Crystal record: LiTiRhSi (F-43m)

The starting structure is a calculated one from the Open Quantum Materials Database.

How was it computed?
The geometry is from r2SCAN (VASP, 520 eV cutoff) under symmetry constraints. Single-point runs followed with the hybrid HSE06 (VASP).

Computing times, on virtual CPUs of a shared Intel Xeon server
Method | k-points | One run
r2SCAN (VASP) | 9×9×9 | not given
rSCAN (VASP) | 9×9×9 | not given
mTASK (VASP) | 9×9×9 | not given
HSE06 (VASP) | 5×5×5 | not given
DD-RSH-CAM (VASP) | 5×5×5 | not given
RPA@r2SCAN (VASP) | n/a | not given
PBEsol+DMFT (w2dynamics) | 18×18×18 | 9 min on 8 CPUs
One run is the wall time to compute the 4-atom cell from scratch, at fixed geometry with those k-points, plus any analysis of its bands, orbitals and charges, which differs between methods. One run of DD-RSH-CAM (VASP) leaves out the run for its permittivity. The RPA's time for a cell covers about twenty starts of its program, on the primitive cell and several k-meshes, which count as one run. DMFT's k-points and times are for primitive cells, which can have fewer atoms, and one run covers its bands and all the iterations of its loop.

A mobility here is the drift mobility that phonons alone allow, with no impurities, defects or alloy disorder; a Hall mobility can be 0.6 to 2 times that. It is from the Boltzmann equation at the r2SCAN geometry, with bands fitted to a separate HSE06 run and spin–orbit coupling added. The phonons and couplings are PBEsol's, as the program for them takes no meta-GGA. The phonons are adjusted to match the speeds of sound and zone-centre vibrations of r2SCAN (VASP), and PBEsol's permittivity is lowered by a rule tuned to measured ones. In tests with r2SCAN the mobility was 0.7 to 1.2 times the highest measured one for the purest crystals (Si, Ge, GaAs and InP). Across 33 crystals this ratio was typically 1.3, as it was with PBEsol, and between 0.8 and 5 in four cases out of five. A change of under about 10% can be numerical. For electrons and holes, two kinds of valley lie so close in energy that HSE06's usual error could change the mobility greatly.

What does the calculation predict?
Property | r2SCAN | HSE06
Band gap (eV) | 1.25 | 1.84
Formation energy (eV/atom) | −0.849 | n/a
Volume per atom (Å³) | 13.10 | n/a
Electron mobility at 300 K (mean over directions), in cm²/(V s) | 115 | n/a

In r2SCAN the gap is indirect; the conduction edge is mainly Ti d. Dynamical mean-field theory (PBEsol+DMFT in w2dynamics; U = 4.5 eV and J = 0.67 eV on Rh d; U = 3.7 eV and J = 0.57 eV on Ti d) describes the paramagnet at 600 K. Such results depend on U and J, and a gap is typically 0.6 eV off. The paramagnet is an insulator, whose states are 67% Ti and Rh d just below the gap and 90% just above. It has a gap of about 1.0 eV and no large unscreened d moment.

What is known of its stability?
At 0 K, r2SCAN finds no imaginary vibration at the zone centre. The RPA's numerical error is about 5 meV per atom in a crystal with a clear gap and 15 in one without, or at times three times that, so it doesn't resolve smaller differences. In RPA@r2SCAN (VASP), at the r2SCAN geometry, this crystal's formation energy from the elements is −0.769 eV/atom.

Where are the atoms?
The crystal is cubic, F-43m (No. 216), with a = 5.940 Å. Its sites are Li 4a (0, 0, 0); Si 4d (1/4, 1/4, 3/4); Ti 4c (1/4, 1/4, 1/4); Rh 4b (0, 0, 1/2).